Relaxed structures: Ca5P8

In Ca5P8, a fraction x of the P atoms was replaced by As. Every composition used one cell of 13 atoms with 8 of these sites, and the atoms and the lattice relaxed.

Ca5P8 (C2/m), relaxed in optPBE-vdW (VASP):
{"group": "C2/m", "cell": {"a": 6.932, "b": 11.938, "c": 7.527, "beta": 108.07}, "sites": [["Ca", "2a", 0, 0, 0], ["Ca", "4g", 0, 0.3251, 0], ["Ca", "4h", 0, 0.1654, 0.5], ["P", "4i", 0.0528, 0.5, 0.6644], ["P", "4i", 0.224, 0.5, 0.2565], ["P", "8j", 0.233, 0.3462, 0.7407]]}

Ca5P8 (C2/m), relaxed in LDA (CP2K):
{"group": "C2/m", "cell": {"a": 6.788, "b": 11.684, "c": 7.349, "beta": 108.05}, "sites": [["Ca", "2a", 0, 0, 0], ["Ca", "4g", 0, 0.3239, 0], ["Ca", "4h", 0, 0.1651, 0.5], ["P", "4i", 0.0526, 0.5, 0.6644], ["P", "4i", 0.2253, 0.5, 0.2553], ["P", "8j", 0.2335, 0.3454, 0.7402]]}

Ca5AsP7 (Cm), relaxed in PBEsol (our DFT code):
{"group": "Cm", "cell": {"a": 6.885, "b": 11.814, "c": 7.42, "beta": 108.03}, "sites": [["As", "2a", 0.2675, 0, 0.7445], ["Ca", "2a", 0.4964, 0.5, 0.0037], ["Ca", "4b", 0.0029, 0.3231, 0.0017], ["Ca", "4b", 0.4966, 0.3326, 0.4974], ["P", "2a", 0.06, 0.5, 0.6631], ["P", "2a", 0.2241, 0.5, 0.2553], ["P", "2a", 0.4485, 0, 0.335], ["P", "4b", 0.2345, 0.3454, 0.7402], ["P", "4b", 0.2678, 0.1532, 0.2599]]}

Ca5As5P3 (Cm), relaxed in PBEsol (our DFT code):
{"group": "Cm", "cell": {"a": 7.008, "b": 12.111, "c": 7.564, "beta": 108.24}, "sites": [["As", "2a", 0.2681, 0, 0.7429], ["As", "4b", 0.2372, 0.3414, 0.7405], ["As", "4b", 0.2646, 0.1569, 0.2597], ["Ca", "2a", 0.4963, 0.5, 0.003], ["Ca", "4b", 0.0029, 0.3281, 0.0021], ["Ca", "4b", 0.4964, 0.3368, 0.4971], ["P", "2a", 0.0536, 0.5, 0.6605], ["P", "2a", 0.2241, 0.5, 0.2569], ["P", "2a", 0.4557, 0, 0.3379]]}

Ca5As5P3 (Cm), relaxed in optPBE-vdW (VASP):
{"group": "Cm", "cell": {"a": 7.118, "b": 12.315, "c": 7.711, "beta": 108.17}, "sites": [["As", "2a", 0.2674, 0, 0.7425], ["As", "4b", 0.2383, 0.3412, 0.7416], ["As", "4b", 0.2639, 0.1571, 0.2586], ["Ca", "2a", 0.4959, 0.5, 0.0037], ["Ca", "4b", 0.0028, 0.3293, 0.002], ["Ca", "4b", 0.4964, 0.3366, 0.4971], ["P", "2a", 0.0539, 0.5, 0.6599], ["P", "2a", 0.2235, 0.5, 0.2572], ["P", "2a", 0.4566, 0, 0.338]]}

Ca5As5P3 (Cm), relaxed in LDA (CP2K):
{"group": "Cm", "cell": {"a": 6.947, "b": 12.007, "c": 7.505, "beta": 108.18}, "sites": [["As", "2a", 0.2665, 0, 0.7439], ["As", "4b", 0.2384, 0.3408, 0.7416], ["As", "4b", 0.2633, 0.1577, 0.2588], ["Ca", "2a", 0.4977, 0.5, 0.0024], ["Ca", "4b", 0.0021, 0.3273, 0.0016], ["Ca", "4b", 0.4972, 0.3363, 0.4976], ["P", "2a", 0.0532, 0.5, 0.6604], ["P", "2a", 0.2248, 0.5, 0.2565], ["P", "2a", 0.4559, 0, 0.3378]]}

Ca5As7P (Cm), relaxed in PBEsol (our DFT code):
{"group": "Cm", "cell": {"a": 7.079, "b": 12.21, "c": 7.663, "beta": 107.97}, "sites": [["As", "2a", 0.051, 0.5, 0.6588], ["As", "2a", 0.2324, 0.5, 0.255], ["As", "2a", 0.2572, 0, 0.7498], ["As", "4b", 0.2451, 0.3363, 0.7463], ["As", "4b", 0.2625, 0.1578, 0.2578], ["Ca", "2a", 0.498, 0.5, 0.0001], ["Ca", "4b", 0.0008, 0.3277, 0.9998], ["Ca", "4b", 0.0009, 0.1656, 0.5018], ["P", "2a", 0.4428, 0, 0.325]]}

Ca5As8 (C2/m), relaxed in PBEsol (our DFT code):
{"group": "C2/m", "cell": {"a": 7.109, "b": 12.273, "c": 7.73, "beta": 107.83}, "sites": [["As", "4i", 0.0559, 0.5, 0.6717], ["As", "4i", 0.2435, 0.5, 0.2494], ["As", "8j", 0.2457, 0.336, 0.7473], ["Ca", "2a", 0, 0, 0], ["Ca", "4g", 0, 0.3284, 0], ["Ca", "4h", 0, 0.1658, 0.5]]}

Ca5As8 (C2/m), relaxed in optPBE-vdW (VASP):
{"group": "C2/m", "cell": {"a": 7.234, "b": 12.496, "c": 7.884, "beta": 107.81}, "sites": [["As", "4i", 0.0563, 0.5, 0.6719], ["As", "4i", 0.2444, 0.5, 0.2495], ["As", "8j", 0.2466, 0.3356, 0.7482], ["Ca", "2a", 0, 0, 0], ["Ca", "4g", 0, 0.3294, 0], ["Ca", "4h", 0, 0.166, 0.5]]}

Ca5As8 (C2/m), relaxed in LDA (CP2K):
{"group": "C2/m", "cell": {"a": 7.049, "b": 12.173, "c": 7.66, "beta": 107.84}, "sites": [["As", "4i", 0.0563, 0.5, 0.6724], ["As", "4i", 0.2453, 0.5, 0.2489], ["As", "8j", 0.2469, 0.335, 0.748], ["Ca", "2a", 0, 0, 0], ["Ca", "4g", 0, 0.3285, 0], ["Ca", "4h", 0, 0.1659, 0.5]]}
